Relaxed structures: Rh2Sn

Films of Rh2Sn with (110) faces were cut to different thicknesses. Each has the bulk's composition, and bare surfaces. The in-plane lattice was held at the bulk's, and all atoms relaxed.

The (110) surface of Rh2Sn (Pnma), 5.0 Å film, relaxed in r2SCAN:
18
Lattice="6.9717 0 0 0 8.0522 0 0 0 17.6774" pbc="T T F"
Sn 6.894 0.875 6.908
Rh 0.518 6.237 6.905
Sn 2.924 7.268 7.217
Rh 0.137 3.615 7.359
Rh 2.486 4.649 7.662
Rh 2.181 1.778 7.937
Sn 4.594 3.143 7.994
Rh 5.214 5.894 8.107
Rh 4.785 0.545 8.493
Rh 0.33 7.507 9.185
Rh 6.872 2.158 9.57
Sn 0.521 4.909 9.683
Rh 2.934 6.275 9.74
Rh 2.628 3.403 10.015
Rh 4.978 4.437 10.318
Sn 2.19 0.784 10.46
Rh 4.596 1.815 10.772
Sn 5.193 7.177 10.77

The (110) surface of Rh2Sn (Pnma), 5.0 Å film, relaxed in PBEsol:
18
Lattice="6.9324 0 0 0 8.0248 0 0 0 17.6774" pbc="T T F"
Sn 6.852 0.876 6.898
Rh 0.517 6.2 6.927
Sn 2.899 7.257 7.226
Rh 0.144 3.623 7.378
Rh 2.48 4.636 7.674
Rh 2.162 1.788 7.939
Sn 4.572 3.112 7.97
Rh 5.184 5.865 8.111
Rh 4.763 0.526 8.502
Rh 0.323 7.499 9.176
Rh 6.834 2.159 9.567
Sn 0.514 4.912 9.707
Rh 2.924 6.237 9.738
Rh 2.606 3.389 10.003
Rh 4.941 4.401 10.3
Sn 2.187 0.768 10.452
Rh 4.569 1.825 10.751
Sn 5.166 7.149 10.779

The (110) surface of Rh2Sn (Pnma), 6.7 Å film, relaxed in r2SCAN:
24
Lattice="6.9717 0 0 0 8.0522 0 0 0 19.3478" pbc="T T F"
Rh 0.552 6.263 6.926
Sn 6.872 0.775 7.07
Rh 0.146 3.478 7.096
Sn 2.965 7.29 7.219
Rh 2.607 4.654 7.594
Rh 2.276 1.843 7.691
Sn 4.704 3.155 8.161
Rh 5.164 5.923 8.159
Rh 4.737 0.512 8.757
Sn 0.533 4.819 9.27
Rh 0.183 7.416 9.374
Rh 6.957 2.185 9.525
Rh 2.923 6.211 9.823
Rh 2.725 3.39 9.974
Sn 2.375 0.793 10.078
Rh 5.143 4.538 10.591
Rh 4.715 1.897 11.189
Sn 5.175 7.181 11.187
Rh 0.632 5.869 11.657
Rh 0.301 0.628 11.753
Sn 6.914 3.264 12.129
Sn 3.008 4.802 12.278
Rh 2.762 7.504 12.251
Rh 2.356 2.237 12.422

The (110) surface of Rh2Sn (Pnma), 6.7 Å film, relaxed in PBEsol:
24
Lattice="6.9324 0 0 0 8.0248 0 0 0 19.3478" pbc="T T F"
Rh 0.549 6.225 6.958
Sn 6.847 0.773 7.079
Rh 0.178 3.482 7.104
Sn 2.949 7.272 7.225
Rh 2.591 4.636 7.609
Rh 2.276 1.863 7.691
Sn 4.694 3.143 8.138
Rh 5.133 5.907 8.169
Rh 4.718 0.509 8.766
Sn 0.529 4.792 9.292
Rh 0.163 7.384 9.388
Rh 6.914 2.163 9.522
Rh 2.91 6.175 9.825
Rh 2.728 3.372 9.959
Sn 2.362 0.779 10.056
Rh 5.105 4.522 10.582
Rh 4.69 1.894 11.179
Sn 5.129 7.156 11.209
Rh 0.3 0.623 11.739
Rh 0.615 5.875 11.657
Sn 6.875 3.259 12.123
Rh 2.713 7.495 12.244
Sn 2.977 4.786 12.269
Rh 2.342 2.213 12.39

The (110) surface of Rh2Sn (Pnma), 8.4 Å film, relaxed in r2SCAN:
30
Lattice="6.9717 0 0 0 8.0522 0 0 0 21.0183" pbc="T T F"
Rh 0.516 6.22 6.798
Sn 6.863 0.768 6.894
Rh 0.094 3.452 7.056
Sn 2.864 7.27 7.309
Rh 2.534 4.615 7.642
Rh 2.193 1.824 7.852
Rh 5.151 5.878 8.156
Sn 4.609 3.202 8.364
Rh 4.767 0.577 8.569
Sn 0.452 4.846 9.181
Rh 0.433 7.477 9.212
Rh 6.938 2.172 9.454
Rh 2.922 6.226 9.873
Sn 2.422 0.845 10.275
Rh 2.548 3.504 10.311
Rh 5.124 4.548 10.707
Sn 5.25 7.207 10.743
Rh 4.75 1.826 11.146
Rh 0.734 5.881 11.564
Rh 0.267 0.575 11.806
Sn 0.248 3.206 11.837
Rh 2.905 7.475 12.45
Sn 3.063 4.85 12.654
Rh 2.521 2.174 12.862
Rh 5.479 6.228 13.167
Rh 5.138 3.437 13.376
Sn 4.809 0.782 13.709
Rh 0.606 4.6 13.962
Sn 0.809 7.284 14.125
Rh 0.184 1.832 14.22

The (110) surface of Rh2Sn (Pnma), 8.4 Å film, relaxed in PBEsol:
30
Lattice="6.9324 0 0 0 8.0248 0 0 0 21.0183" pbc="T T F"
Rh 0.506 6.191 6.826
Sn 6.825 0.772 6.905
Rh 0.111 3.456 7.072
Sn 2.847 7.254 7.32
Rh 2.515 4.605 7.656
Rh 2.182 1.845 7.86
Rh 5.121 5.866 8.166
Sn 4.59 3.193 8.358
Rh 4.742 0.574 8.585
Sn 0.442 4.827 9.201
Rh 0.425 7.453 9.221
Rh 6.897 2.148 9.454
Rh 2.901 6.194 9.876
Sn 2.417 0.842 10.266
Rh 2.547 3.493 10.305
Rh 5.082 4.532 10.714
Sn 5.212 7.182 10.752
Rh 4.728 1.831 11.143
Rh 0.732 5.877 11.564
Rh 0.271 0.572 11.797
Sn 0.255 3.197 11.818
Rh 2.887 7.451 12.433
Sn 3.039 4.832 12.66
Rh 2.508 2.159 12.852
Rh 5.446 6.18 13.159
Rh 5.113 3.42 13.363
Sn 4.782 0.771 13.698
Rh 0.585 4.568 13.946
Sn 0.804 7.253 14.114
Rh 0.19 1.834 14.192

The (110) surface of Rh2Sn (Pnma), 10.0 Å film, relaxed in r2SCAN:
36
Lattice="6.9717 0 0 0 8.0522 0 0 0 22.6888" pbc="T T F"
Rh 0.548 6.232 6.824
Sn 6.899 0.781 6.895
Rh 0.105 3.457 7.098
Sn 2.907 7.272 7.297
Rh 2.554 4.612 7.616
Rh 2.211 1.822 7.86
Rh 5.181 5.866 8.143
Sn 4.634 3.211 8.345
Rh 4.805 0.587 8.532
Sn 0.496 4.855 9.218
Rh 0.432 7.492 9.205
Rh 6.964 2.188 9.508
Rh 2.937 6.227 9.854
Rh 2.58 3.443 10.215
Sn 2.399 0.81 10.295
Rh 5.2 4.559 10.748
Sn 5.262 7.214 10.706
Rh 4.748 1.841 11.075
Rh 0.716 5.867 11.614
Rh 0.265 0.533 11.941
Sn 0.203 3.188 11.983
Sn 3.065 4.836 12.394
Rh 2.885 7.469 12.474
Rh 2.527 2.201 12.835
Rh 5.472 6.214 13.181
Sn 4.968 0.829 13.471
Rh 5.033 3.466 13.484
Rh 0.66 4.613 14.157
Sn 0.831 7.237 14.344
Rh 0.284 1.84 14.546
Rh 3.254 5.848 14.829
Rh 2.911 0.586 15.072
Sn 2.558 3.245 15.392
Rh 5.359 7.483 15.591
Sn 5.538 4.807 15.794
Rh 4.917 2.206 15.865

The (110) surface of Rh2Sn (Pnma), 10.0 Å film, relaxed in PBEsol:
36
Lattice="6.9324 0 0 0 8.0248 0 0 0 22.6888" pbc="T T F"
Sn 6.868 0.781 6.913
Rh 0.541 6.197 6.859
Rh 0.138 3.457 7.115
Sn 2.891 7.251 7.317
Rh 2.541 4.598 7.641
Rh 2.209 1.835 7.872
Rh 5.15 5.856 8.162
Sn 4.625 3.2 8.335
Rh 4.783 0.585 8.556
Sn 0.488 4.834 9.243
Rh 0.428 7.466 9.223
Rh 0 2.163 9.512
Rh 2.916 6.191 9.87
Rh 2.582 3.426 10.208
Sn 2.4 0.801 10.294
Sn 5.223 7.188 10.72
Rh 5.161 4.542 10.752
Rh 4.732 1.852 11.068
Rh 0.702 5.864 11.621
Rh 0.273 0.53 11.937
Sn 0.211 3.175 11.968
Sn 3.034 4.813 12.395
Rh 2.852 7.439 12.481
Rh 2.518 2.178 12.819
Rh 5.434 6.176 13.177
Sn 4.946 0.822 13.445
Rh 5.006 3.453 13.466
Rh 0.651 4.598 14.133
Sn 0.809 7.212 14.354
Rh 0.284 1.844 14.527
Rh 3.225 5.848 14.817
Rh 2.893 0.586 15.047
Sn 2.543 3.239 15.372
Rh 5.296 7.469 15.574
Rh 4.893 2.184 15.83
Sn 5.499 4.793 15.776
